Zn3SeTe2 (I4/mmm)

This crystal was modelled from Pb3SeTe2 (I4/mmm; itself made from PbTe by substitution) by replacing Pb by Zn.

VASP relaxed the cell in PBEsol, with PBE PAW potentials (Zn, Se, Te), a 500 eV cutoff, Gaussian smearing of 0.1 eV. A copy was also relaxed with the machine-learned potential PET-OMAD-S.

Computing times, on virtual CPUs of a shared server
Method | k-points | One run
PBEsol (VASP) | 10×10×10 | 65 s on 4 CPUs
PET-OMAD-S | n/a | under 1 s on 1 CPU
One run is the wall time to compute the 6-atom cell from scratch, at fixed geometry with those k-points, plus any analysis of its bands, orbitals and charges, which differs between methods.

A machine-learned potential finds that this structure, once disturbed, distorts and gains at least 130 meV per atom. The density of states is a broadened average over interpolated bands, and can be 20% or more from the value at the Fermi level itself.

The crystal is tetragonal, I4/mmm (No. 139), with a = 3.917 Å, c = 16.750 Å. Its sites are Se 2b (0, 0, 1/2); Te 4e (0, 0, 0.1646); Zn 4e (0, 0, 0.3447), 2a (0, 0, 0).

Method | Formation energy (eV/atom) | Volume per atom (Å³) | Bulk modulus (GPa) | Density of states at E_F (states/eV per atom)
PBEsol | −0.222 | 21.42 | n/a | 0.41
PET-OMAD-S | −0.231 | 21.40 | 69 | n/a

It has no band gap in PBEsol.

At 0 K, PET-OMAD-S finds it unstable, with imaginary vibration at the zone centre (down to 57i cm⁻¹).